Relaxed structures: AuSn4

A uniaxial stress strained AuSn4 along [001]. Positive strain is tensile. The atoms and the rest of the lattice relaxed, so that the only stress is the imposed one.

AuSn4 (Ccce), relaxed in r2SCAN+SOC:
{"group": "Ccce", "origin": 2, "cell": {"a": 6.502, "b": 11.99, "c": 6.517}, "sites": [["Au", "4b", 0, 0.25, 0.75], ["Sn", "16i", 0.1667, 0.1191, 0.0843]]}

AuSn4 (Ccce), relaxed in HSE12s:
{"group": "Ccce", "origin": 2, "cell": {"a": 6.546, "b": 11.805, "c": 6.561}, "sites": [["Au", "4b", 0, 0.25, 0.75], ["Sn", "16i", 0.1629, 0.1196, 0.0841]]}

AuSn4 (Ccce), -1.6% uniaxial strain along [001], relaxed in r2SCAN:
{"group": "Ccce", "origin": 2, "cell": {"a": 6.524, "b": 12.102, "c": 6.428}, "sites": [["Au", "4b", 0, 0.25, 0.75], ["Sn", "16i", 0.1686, 0.1181, 0.0841]]}

AuSn4 (Ccce), -1.6% uniaxial strain along [001], relaxed in PBEsol:
{"group": "Ccce", "origin": 2, "cell": {"a": 6.505, "b": 11.871, "c": 6.419}, "sites": [["Au", "4b", 0, 0.25, 0.75], ["Sn", "16i", 0.1651, 0.1188, 0.0831]]}

AuSn4 (Ccce), -1.6% uniaxial strain along [001], relaxed in r2SCAN+SOC:
{"group": "Ccce", "origin": 2, "cell": {"a": 6.536, "b": 12.057, "c": 6.413}, "sites": [["Au", "4b", 0, 0.25, 0.75], ["Sn", "16i", 0.1684, 0.1186, 0.0849]]}

AuSn4 (Ccce), -1.6% uniaxial strain along [001], relaxed in HSE06:
{"group": "Ccce", "origin": 2, "cell": {"a": 6.56, "b": 11.905, "c": 6.456}, "sites": [["Au", "4b", 0, 0.25, 0.75], ["Sn", "16i", 0.1649, 0.119, 0.0842]]}

AuSn4 (Ccce), -0.8% uniaxial strain along [001], relaxed in r2SCAN:
{"group": "Ccce", "origin": 2, "cell": {"a": 6.504, "b": 12.066, "c": 6.48}, "sites": [["Au", "4b", 0, 0.25, 0.75], ["Sn", "16i", 0.1676, 0.1184, 0.0838]]}

AuSn4 (Ccce), -0.8% uniaxial strain along [001], relaxed in PBEsol:
{"group": "Ccce", "origin": 2, "cell": {"a": 6.495, "b": 11.822, "c": 6.471}, "sites": [["Au", "4b", 0, 0.25, 0.75], ["Sn", "16i", 0.164, 0.1191, 0.0829]]}

AuSn4 (Ccce), -0.8% uniaxial strain along [001], relaxed in r2SCAN+SOC:
{"group": "Ccce", "origin": 2, "cell": {"a": 6.518, "b": 12.025, "c": 6.465}, "sites": [["Au", "4b", 0, 0.25, 0.75], ["Sn", "16i", 0.1676, 0.1188, 0.0846]]}

AuSn4 (Ccce), -0.8% uniaxial strain along [001], relaxed in HSE06:
{"group": "Ccce", "origin": 2, "cell": {"a": 6.552, "b": 11.858, "c": 6.508}, "sites": [["Au", "4b", 0, 0.25, 0.75], ["Sn", "16i", 0.1639, 0.1194, 0.084]]}

AuSn4 (Ccce), +0.8% uniaxial strain along [001], relaxed in r2SCAN:
{"group": "Ccce", "origin": 2, "cell": {"a": 6.482, "b": 11.99, "c": 6.585}, "sites": [["Au", "4b", 0, 0.25, 0.75], ["Sn", "16i", 0.1659, 0.1189, 0.0835]]}

AuSn4 (Ccce), +0.8% uniaxial strain along [001], relaxed in PBEsol:
{"group": "Ccce", "origin": 2, "cell": {"a": 6.487, "b": 11.711, "c": 6.575}, "sites": [["Au", "4b", 0, 0.25, 0.75], ["Sn", "16i", 0.1618, 0.1199, 0.0828]]}

AuSn4 (Ccce), +0.8% uniaxial strain along [001], relaxed in r2SCAN+SOC:
{"group": "Ccce", "origin": 2, "cell": {"a": 6.491, "b": 11.953, "c": 6.569}, "sites": [["Au", "4b", 0, 0.25, 0.75], ["Sn", "16i", 0.1658, 0.1193, 0.0842]]}

AuSn4 (Ccce), +0.8% uniaxial strain along [001], relaxed in HSE06:
{"group": "Ccce", "origin": 2, "cell": {"a": 6.551, "b": 11.754, "c": 6.613}, "sites": [["Au", "4b", 0, 0.25, 0.75], ["Sn", "16i", 0.1619, 0.1201, 0.084]]}

AuSn4 (Ccce), +1.6% uniaxial strain along [001], relaxed in r2SCAN:
{"group": "Ccce", "origin": 2, "cell": {"a": 6.48, "b": 11.939, "c": 6.637}, "sites": [["Au", "4b", 0, 0.25, 0.75], ["Sn", "16i", 0.1648, 0.1192, 0.0834]]}

AuSn4 (Ccce), +1.6% uniaxial strain along [001], relaxed in PBEsol:
{"group": "Ccce", "origin": 2, "cell": {"a": 6.481, "b": 11.662, "c": 6.628}, "sites": [["Au", "4b", 0, 0.25, 0.75], ["Sn", "16i", 0.1608, 0.1202, 0.0827]]}

AuSn4 (Ccce), +1.6% uniaxial strain along [001], relaxed in r2SCAN+SOC:
{"group": "Ccce", "origin": 2, "cell": {"a": 6.483, "b": 11.913, "c": 6.621}, "sites": [["Au", "4b", 0, 0.25, 0.75], ["Sn", "16i", 0.1649, 0.1196, 0.084]]}

AuSn4 (Ccce), +1.6% uniaxial strain along [001], relaxed in HSE06:
{"group": "Ccce", "origin": 2, "cell": {"a": 6.546, "b": 11.711, "c": 6.665}, "sites": [["Au", "4b", 0, 0.25, 0.75], ["Sn", "16i", 0.1611, 0.1204, 0.084]]}

AuSn4 (Ccce), +1.6% uniaxial strain along [001], relaxed in HSE12s:
{"group": "Ccce", "origin": 2, "cell": {"a": 6.542, "b": 11.706, "c": 6.667}, "sites": [["Au", "4b", 0, 0.25, 0.75], ["Sn", "16i", 0.161, 0.1203, 0.0841]]}

AuSn4 (Ccce), +1.6% uniaxial strain along [001], other dimensions held, relaxed in r2SCAN:
{"group": "Ccce", "origin": 2, "cell": {"a": 6.489, "b": 12.033, "c": 6.637}, "sites": [["Au", "4b", 0, 0.25, 0.75], ["Sn", "16i", 0.166, 0.1193, 0.0834]]}

AuSn4 (Ccce), +1.6% uniaxial strain along [001], other dimensions held, relaxed in PBEsol:
{"group": "Ccce", "origin": 2, "cell": {"a": 6.49, "b": 11.764, "c": 6.628}, "sites": [["Au", "4b", 0, 0.25, 0.75], ["Sn", "16i", 0.1619, 0.1203, 0.0825]]}

AuSn4 (Ccce), +1.6% uniaxial strain along [001], other dimensions held, relaxed in r2SCAN+SOC:
{"group": "Ccce", "origin": 2, "cell": {"a": 6.503, "b": 11.99, "c": 6.621}, "sites": [["Au", "4b", 0, 0.25, 0.75], ["Sn", "16i", 0.1659, 0.1198, 0.084]]}

AuSn4 (Ccce), +1.6% uniaxial strain along [001], other dimensions held, relaxed in HSE06:
{"group": "Ccce", "origin": 2, "cell": {"a": 6.559, "b": 11.789, "c": 6.665}, "sites": [["Au", "4b", 0, 0.25, 0.75], ["Sn", "16i", 0.1619, 0.1205, 0.0837]]}
